Relaxed structures: Sc2Rh4Cu2B

In Sc2Rh4Cu2B, one B atom in 4 was replaced by C, Al or Ga. All runs used one cell of 36 atoms, in which the atoms and the lattice relaxed.

Sc2Rh4Cu2B (I4/mmm), relaxed in r2SCAN+rVV10:
{"group": "I4/mmm", "cell": {"a": 5.701, "c": 7.455}, "sites": [["B", "2a", 0, 0, 0], ["Cu", "4e", 0, 0, 0.2691], ["Rh", "8h", 0.2459, 0.2459, 0.5], ["Sc", "4d", 0, 0.5, 0.25]]}

Sc2Rh4Cu2B (I4/mmm), relaxed in HSE06:
{"group": "I4/mmm", "cell": {"a": 5.726, "c": 7.468}, "sites": [["B", "2a", 0, 0, 0], ["Cu", "4e", 0, 0, 0.2711], ["Rh", "8h", 0.2483, 0.2483, 0.5], ["Sc", "4d", 0, 0.5, 0.25]]}

C substituting for B in Sc2Rh4Cu2B (I4/mmm), 1 in 4, relaxed in r2SCAN:
{"group": "I4/mmm", "cell": {"a": 8.094, "c": 14.906}, "sites": [["B", "2b", 0, 0, 0.5], ["B", "4d", 0, 0.5, 0.25], ["C", "2a", 0, 0, 0], ["Cu", "4e", 0, 0, 0.132], ["Cu", "4e", 0, 0, 0.3648], ["Cu", "8g", 0, 0.5, 0.1145], ["Rh", "8i", 0, 0.2487, 0], ["Rh", "8j", 0, 0.254, 0.5], ["Rh", "16n", 0, 0.2463, 0.2489], ["Sc", "16m", 0.2476, 0.2476, 0.3742]]}

C substituting for B in Sc2Rh4Cu2B (I4/mmm), 1 in 4, relaxed in PBEsol:
{"group": "I4/mmm", "cell": {"a": 8.027, "c": 14.898}, "sites": [["B", "2b", 0, 0, 0.5], ["B", "4d", 0, 0.5, 0.25], ["C", "2a", 0, 0, 0], ["Cu", "4e", 0, 0, 0.1313], ["Cu", "4e", 0, 0, 0.3656], ["Cu", "8g", 0, 0.5, 0.1152], ["Rh", "8i", 0, 0.2495, 0], ["Rh", "8j", 0, 0.255, 0.5], ["Rh", "16n", 0, 0.2453, 0.249], ["Sc", "16m", 0.2478, 0.2478, 0.3742]]}

C substituting for B in Sc2Rh4Cu2B (I4/mmm), 1 in 4, relaxed in HSE06:
{"group": "I4/mmm", "cell": {"a": 8.104, "c": 14.874}, "sites": [["B", "2b", 0, 0, 0.5], ["B", "4d", 0, 0.5, 0.25], ["C", "2a", 0, 0, 0], ["Cu", "4e", 0, 0, 0.1331], ["Cu", "4e", 0, 0, 0.3638], ["Cu", "8g", 0, 0.5, 0.1134], ["Rh", "8i", 0, 0.246, 0], ["Rh", "8j", 0, 0.2518, 0.5], ["Rh", "16n", 0, 0.2484, 0.249], ["Sc", "16m", 0.2477, 0.2477, 0.3742]]}

Al substituting for B in Sc2Rh4Cu2B (I4/mmm), 1 in 4, relaxed in r2SCAN:
{"group": "I4/mmm", "cell": {"a": 8.179, "c": 15.073}, "sites": [["Al", "2a", 0, 0, 0], ["B", "2b", 0, 0, 0.5], ["B", "4d", 0, 0.5, 0.25], ["Cu", "4e", 0, 0, 0.1512], ["Cu", "4e", 0, 0, 0.3652], ["Cu", "8g", 0, 0.5, 0.1187], ["Rh", "8i", 0, 0.2796, 0], ["Rh", "8j", 0, 0.25, 0.5], ["Rh", "16n", 0, 0.2491, 0.2524], ["Sc", "16m", 0.2483, 0.2483, 0.1248]]}

Al substituting for B in Sc2Rh4Cu2B (I4/mmm), 1 in 4, relaxed in PBEsol:
{"group": "I4/mmm", "cell": {"a": 8.12, "c": 15.05}, "sites": [["Al", "2a", 0, 0, 0], ["B", "2b", 0, 0, 0.5], ["B", "4d", 0, 0.5, 0.25], ["Cu", "4e", 0, 0, 0.1505], ["Cu", "4e", 0, 0, 0.3658], ["Cu", "8g", 0, 0.5, 0.1192], ["Rh", "8i", 0, 0.2807, 0], ["Rh", "8j", 0, 0.2508, 0.5], ["Rh", "16n", 0, 0.2482, 0.2524], ["Sc", "16m", 0.2483, 0.2483, 0.1249]]}

Al substituting for B in Sc2Rh4Cu2B (I4/mmm), 1 in 4, relaxed in HSE06:
{"group": "I4/mmm", "cell": {"a": 8.192, "c": 15.032}, "sites": [["Al", "2a", 0, 0, 0], ["B", "2b", 0, 0, 0.5], ["B", "4d", 0, 0.5, 0.25], ["Cu", "4e", 0, 0, 0.1516], ["Cu", "4e", 0, 0, 0.364], ["Cu", "8g", 0, 0.5, 0.1179], ["Rh", "8i", 0, 0.2774, 0], ["Rh", "8j", 0, 0.2482, 0.5], ["Rh", "16n", 0, 0.2513, 0.2519], ["Sc", "16m", 0.249, 0.249, 0.1249]]}

Ga substituting for B in Sc2Rh4Cu2B (I4/mmm), 1 in 4, relaxed in r2SCAN:
{"group": "I4/mmm", "cell": {"a": 8.195, "c": 15.053}, "sites": [["B", "2b", 0, 0, 0.5], ["B", "4d", 0, 0.5, 0.25], ["Cu", "4e", 0, 0, 0.1515], ["Cu", "4e", 0, 0, 0.3649], ["Cu", "8g", 0, 0.5, 0.1189], ["Ga", "2a", 0, 0, 0], ["Rh", "8i", 0, 0.2822, 0], ["Rh", "8j", 0, 0.2496, 0.5], ["Rh", "16n", 0, 0.2493, 0.2521], ["Sc", "16m", 0.2489, 0.2489, 0.1249]]}

Ga substituting for B in Sc2Rh4Cu2B (I4/mmm), 1 in 4, relaxed in PBEsol:
{"group": "I4/mmm", "cell": {"a": 8.134, "c": 15.035}, "sites": [["B", "2b", 0, 0, 0.5], ["B", "4d", 0, 0.5, 0.25], ["Cu", "4e", 0, 0, 0.1506], ["Cu", "4e", 0, 0, 0.3656], ["Cu", "8g", 0, 0.5, 0.1194], ["Ga", "2a", 0, 0, 0], ["Rh", "8i", 0, 0.2832, 0], ["Rh", "8j", 0, 0.2504, 0.5], ["Rh", "16n", 0, 0.2483, 0.2522], ["Sc", "16m", 0.2488, 0.2488, 0.1249]]}

Ga substituting for B in Sc2Rh4Cu2B (I4/mmm), 1 in 4, relaxed in r2SCAN+rVV10:
{"group": "I4/mmm", "cell": {"a": 8.168, "c": 15.0}, "sites": [["B", "2b", 0, 0, 0.5], ["B", "4d", 0, 0.5, 0.25], ["Cu", "4e", 0, 0, 0.1512], ["Cu", "4e", 0, 0, 0.365], ["Cu", "8g", 0, 0.5, 0.1189], ["Ga", "2a", 0, 0, 0], ["Rh", "8i", 0, 0.2821, 0], ["Rh", "8j", 0, 0.2499, 0.5], ["Rh", "16n", 0, 0.2489, 0.2521], ["Sc", "16m", 0.2489, 0.2489, 0.1249]]}

Ga substituting for B in Sc2Rh4Cu2B (I4/mmm), 1 in 4, relaxed in HSE06:
{"group": "I4/mmm", "cell": {"a": 8.208, "c": 15.019}, "sites": [["B", "2b", 0, 0, 0.5], ["B", "4d", 0, 0.5, 0.25], ["Cu", "4e", 0, 0, 0.1523], ["Cu", "4e", 0, 0, 0.3637], ["Cu", "8g", 0, 0.5, 0.1182], ["Ga", "2a", 0, 0, 0], ["Rh", "8i", 0, 0.2806, 0], ["Rh", "8j", 0, 0.2477, 0.5], ["Rh", "16n", 0, 0.2516, 0.2517], ["Sc", "16m", 0.2494, 0.2494, 0.125]]}
